Relaxed structures: Sr2LaMn2O7

One point defect at a time was put into Sr2LaMn2O7: O vacancy (site 2 of 5); O vacancy (site 4 of 5); La vacancy. The perfect cell has 48 atoms. Its lattice was held, and the atoms relaxed.

Sr2LaMn2O7 (I4mm), spin-polarized, relaxed in r2SCAN:
{"group": "I4mm", "cell": {"a": 3.861, "c": 20.029}, "sites": [["La", "2a", 0, 0, 0.6359], ["Mn", "2a", 0, 0, 0.2245], ["Mn", "2a", 0, 0, 0.4166], ["O", "2a", 0, 0, 0.1237], ["O", "2a", 0, 0, 0.3185], ["O", "2a", 0, 0, 0.5181], ["O", "4b", 0, 0.5, 0.2187], ["O", "4b", 0, 0.5, 0.4158], ["Sr", "2a", 0, 0, 0.8233], ["Sr", "2a", 0, 0, 0.9996]]}

Sr2LaMn2O7 (I4mm), spin-polarized, relaxed in PBEsol:
{"group": "I4mm", "cell": {"a": 3.834, "c": 19.866}, "sites": [["La", "2a", 0, 0, 0.6362], ["Mn", "2a", 0, 0, 0.2242], ["Mn", "2a", 0, 0, 0.4173], ["O", "2a", 0, 0, 0.1235], ["O", "2a", 0, 0, 0.3183], ["O", "2a", 0, 0, 0.5181], ["O", "4b", 0, 0.5, 0.2184], ["O", "4b", 0, 0.5, 0.4158], ["Sr", "2a", 0, 0, 0.8234], ["Sr", "2a", 0, 0, 0.9997]]}

A neutral O vacancy (site 2 of 5) in Sr2LaMn2O7 (I4mm), 48-atom cell, spin-polarized, relaxed in r2SCAN:
47
Lattice="0 -7.721 0 7.721 0 0 -1.9303 -1.9303 10.0146" pbc="T T T"
Sr 3.866 -7.716 0.008
Sr 7.716 -7.716 0.009
Sr -0.006 -3.867 0.036
Sr 3.866 -3.866 0.009
Mn 5.79 -5.792 1.596
Mn 1.932 -1.928 1.64
O 1.931 -7.722 1.684
Mn 1.933 -5.792 1.696
O 1.935 -3.86 1.681
O 0.001 -1.925 1.681
O 3.86 -1.929 1.684
Mn 5.789 -1.928 1.696
O 5.789 -7.696 1.784
O -0.025 -5.794 1.788
O 3.886 -5.792 1.784
O 5.787 -3.885 1.788
Sr 0.068 -7.789 3.547
Sr 3.791 -7.79 3.541
Sr 0.068 -3.792 3.548
Sr 3.793 -3.792 3.547
O 1.937 -5.79 3.637
O 1.929 -1.931 3.634
O 5.792 -1.923 3.637
O -0.022 -5.789 5.538
Mn 1.926 -5.788 5.502
O 5.792 -3.883 5.538
Mn 1.926 -1.935 5.544
Mn 5.794 -1.935 5.502
O 1.919 -7.722 5.626
O 5.799 -7.7 5.558
O 3.882 -5.783 5.558
Mn 5.794 -5.788 5.593
O 1.927 -3.861 5.628
O 0 -1.933 5.628
O 3.859 -1.942 5.626
La -0.002 -7.716 7.298
La 3.861 -7.72 7.26
La -0.007 -3.868 7.296
La 3.866 -3.863 7.298
O 1.908 -5.782 7.532
O 5.799 -1.952 7.532
O 1.921 -1.94 7.542
O 5.819 -5.762 7.637
O 3.852 -7.73 9.527
O 0.006 -7.73 9.645
O 0.01 -3.85 9.643
O 3.851 -3.854 9.645

A neutral O vacancy (site 2 of 5) in Sr2LaMn2O7 (I4mm), 48-atom cell, spin-polarized, relaxed in PBEsol:
47
Lattice="0 -7.6689 0 7.6689 0 0 -1.9172 -1.9172 9.9328" pbc="T T T"
Sr 3.84 -7.664 0.007
Sr 7.664 -7.664 0.006
Sr -0.006 -3.841 0.034
Sr 3.84 -3.839 0.006
Mn 5.75 -5.753 1.577
Mn 1.919 -1.916 1.616
O 1.918 -7.669 1.67
Mn 1.919 -5.753 1.669
O 1.922 -3.834 1.667
O 0.001 -1.913 1.667
O 3.834 -1.916 1.67
Mn 5.75 -1.915 1.669
O 5.751 -7.644 1.768
O -0.025 -5.755 1.772
O 3.859 -5.753 1.768
O 5.748 -3.859 1.772
Sr 0.066 -7.734 3.517
Sr 3.768 -7.736 3.511
Sr 0.066 -3.769 3.519
Sr 3.769 -3.769 3.517
O 1.922 -5.75 3.608
O 1.916 -1.919 3.609
O 5.753 -1.912 3.608
O 5.76 -7.649 5.518
O -0.02 -5.751 5.504
Mn 1.914 -5.749 5.465
O 3.854 -5.743 5.518
O 5.752 -3.855 5.504
Mn 1.914 -1.921 5.503
Mn 5.754 -1.921 5.465
O 1.906 -7.67 5.584
Mn 5.754 -5.749 5.557
O 1.916 -3.835 5.59
O -0.001 -1.919 5.59
O 3.834 -1.929 5.584
La 0 -7.666 7.225
La 3.833 -7.67 7.189
La -0.005 -3.839 7.223
La 3.838 -3.835 7.225
O 1.9 -5.746 7.471
O 1.911 -1.923 7.486
O 5.757 -1.934 7.471
O 5.775 -5.729 7.57
O 3.827 -7.676 9.46
O 0.005 -7.677 9.572
O 0.009 -3.826 9.557
O 3.827 -3.829 9.572

A neutral O vacancy (site 4 of 5) in Sr2LaMn2O7 (I4mm), 48-atom cell, spin-polarized, relaxed in r2SCAN:
47
Lattice="0 -7.721 0 7.721 0 0 -1.9303 -1.9303 10.0146" pbc="T T T"
Sr 0.005 -3.842 0.021
Sr 0.006 -0.019 0.026
O 2.021 -7.683 1.687
O 5.699 -7.683 1.674
O 0 -5.788 1.743
Mn 1.916 -5.792 1.677
Mn 5.806 -5.789 1.677
O 2.024 -3.899 1.678
O 5.695 -3.899 1.685
O 0 -1.934 1.661
Mn 1.948 -1.929 1.679
O 3.86 -1.93 1.709
Mn 5.773 -1.933 1.681
Sr 3.862 -7.804 3.616
Sr -0.002 -7.746 3.556
O 2.175 -5.793 3.588
O 5.551 -5.789 3.589
Sr -0.001 -3.837 3.554
Sr 3.861 -3.776 3.613
O 1.879 -1.927 3.646
O 5.841 -1.933 3.65
O 0 -5.797 5.441
Mn 1.942 -5.791 5.5
Mn 5.779 -5.798 5.507
Mn 1.921 -1.93 5.531
Mn 5.801 -1.923 5.538
O 1.931 -7.717 5.633
O 5.791 -7.716 5.621
O 1.933 -3.865 5.609
O 5.788 -3.865 5.64
O 3.861 -1.92 5.586
O -0.001 -1.923 5.687
O 3.861 -5.803 5.779
La 3.856 -7.756 7.302
La 0.006 -7.685 7.289
La -0.002 -3.9 7.266
La 3.862 -3.826 7.278
O 1.789 -5.782 7.516
O 1.993 -1.938 7.538
O 5.932 -5.825 7.555
O 5.725 -1.891 7.579
O 3.845 -3.882 9.6
O 0.014 -3.848 9.611
O 0.129 -7.731 9.698
O 3.733 -7.705 9.693
Sr 1.924 -5.719 9.961
Sr 1.925 -2.001 9.967

A neutral O vacancy (site 4 of 5) in Sr2LaMn2O7 (I4mm), 48-atom cell, spin-polarized, relaxed in PBEsol:
47
Lattice="0 -7.6689 0 7.6689 0 0 -1.9172 -1.9172 9.9328" pbc="T T T"
Sr 0.005 -3.819 0.015
Sr 0.006 -0.016 0.019
O 0 -1.92 1.644
O 2.003 -7.638 1.675
O 5.665 -7.637 1.661
Mn 1.902 -5.753 1.659
O 0 -5.749 1.728
Mn 5.768 -5.75 1.66
O 2.006 -3.866 1.665
O 5.661 -3.867 1.674
Mn 1.932 -1.916 1.654
O 3.834 -1.917 1.697
Mn 5.736 -1.92 1.656
Sr -0.002 -7.7 3.532
Sr -0.001 -3.804 3.53
Sr 3.836 -7.75 3.586
O 2.167 -5.753 3.559
O 5.508 -5.753 3.561
Sr 3.835 -3.752 3.583
O 1.86 -1.915 3.612
O 5.808 -1.917 3.617
O 0 -5.757 5.397
Mn 1.929 -5.752 5.46
Mn 5.74 -5.757 5.469
Mn 1.908 -1.917 5.492
O 3.835 -1.909 5.536
Mn 5.761 -1.911 5.5
O 1.918 -7.666 5.59
O 5.751 -7.666 5.584
O 1.919 -3.838 5.568
O 5.75 -3.837 5.593
O -0.001 -1.91 5.648
O 3.835 -5.761 5.735
La 3.829 -7.707 7.23
La 0.006 -7.628 7.217
La -0.002 -3.878 7.198
La 3.835 -3.797 7.209
O 5.898 -5.777 7.495
O 1.772 -5.744 7.46
O 1.988 -1.925 7.479
O 5.678 -1.889 7.514
O 3.818 -3.854 9.536
O 0.016 -3.821 9.543
O 0.116 -7.68 9.616
O 3.719 -7.653 9.611
Sr 1.912 -5.688 9.882
Sr 1.912 -1.98 9.887

A neutral La vacancy in Sr2LaMn2O7 (I4mm), 48-atom cell, spin-polarized, relaxed in r2SCAN:
47
Lattice="0 -7.721 0 7.721 0 0 -1.9303 -1.9303 10.0146" pbc="T T T"
Mn 1.937 -5.784 1.649
O 1.931 -7.726 1.695
O -0.005 -5.79 1.695
O 3.865 -5.79 1.654
Mn 5.785 -5.783 1.686
O 1.931 -3.856 1.654
O 5.788 -3.872 1.713
Mn 1.938 -1.936 1.686
O 3.849 -1.933 1.713
Mn 5.788 -1.933 1.692
O 5.79 -7.712 1.757
O 0.009 -1.931 1.757
Sr 0.005 -7.716 3.587
Sr 3.856 -7.719 3.58
O 1.965 -5.756 3.624
O 5.756 -5.754 3.63
Sr 0.002 -3.865 3.58
O 1.967 -1.966 3.63
Sr 3.859 -3.862 3.663
O 5.745 -1.976 3.691
O 1.914 -7.723 5.534
O 5.804 -7.718 5.544
O -0.001 -5.807 5.534
O 0.003 -1.917 5.544
O 3.861 -5.907 5.59
Mn 1.954 -5.767 5.553
Mn 5.765 -5.766 5.56
O 1.815 -3.86 5.59
O 5.906 -3.866 5.612
Mn 1.955 -1.956 5.56
Mn 5.765 -1.957 5.557
O 3.855 -1.815 5.612
La -0.004 -7.725 7.257
La 3.866 -7.724 7.257
La -0.003 -3.856 7.257
O 1.794 -5.927 7.457
O 5.927 -5.929 7.463
O 1.792 -1.794 7.463
O 5.936 -1.785 7.48
O -0.007 -7.728 9.749
O 3.868 -7.729 9.726
O -0.008 -3.853 9.726
O 3.872 -3.849 9.914
Sr 1.97 -5.751 9.97
Sr 5.751 -5.75 9.971
Sr 1.972 -1.97 9.971
Sr 5.754 -1.967 9.979

A neutral La vacancy in Sr2LaMn2O7 (I4mm), 48-atom cell, spin-polarized, relaxed in PBEsol:
47
Lattice="0 -7.6689 0 7.6689 0 0 -1.9172 -1.9172 9.9328" pbc="T T T"
O 3.839 -5.751 1.634
Mn 1.924 -5.745 1.627
O 1.918 -3.83 1.634
O 1.917 -7.673 1.681
O -0.004 -5.752 1.681
Mn 5.747 -5.744 1.661
O 5.748 -3.845 1.694
Mn 1.925 -1.922 1.661
O 3.823 -1.921 1.694
Mn 5.751 -1.918 1.668
O 5.751 -7.66 1.752
O 0.009 -1.917 1.752
Sr 0.006 -7.663 3.56
Sr 3.831 -7.668 3.552
O 1.953 -5.716 3.593
O 5.714 -5.708 3.604
Sr 0.001 -3.838 3.552
Sr 3.833 -3.836 3.624
O 1.961 -1.955 3.604
O 5.697 -1.972 3.661
O 1.898 -7.67 5.491
O 5.768 -7.667 5.498
O 3.834 -5.875 5.547
O -0.001 -5.771 5.491
Mn 1.942 -5.726 5.515
Mn 5.725 -5.725 5.521
O 1.794 -3.834 5.547
O 0.002 -1.901 5.498
Mn 1.943 -1.943 5.521
Mn 5.724 -1.945 5.52
O 5.874 -3.84 5.578
O 3.829 -1.795 5.578
La -0.004 -7.673 7.193
La 3.842 -7.671 7.196
La -0.002 -3.827 7.196
O 1.783 -5.885 7.406
O 5.885 -5.892 7.413
O 1.777 -1.784 7.413
O 5.897 -1.772 7.429
O 3.844 -7.68 9.636
O -0.011 -3.825 9.636
O -0.008 -7.677 9.659
O 3.85 -3.819 9.817
Sr 1.956 -5.713 9.887
Sr 5.715 -5.713 9.889
Sr 1.956 -1.954 9.889
Sr 5.718 -1.951 9.898
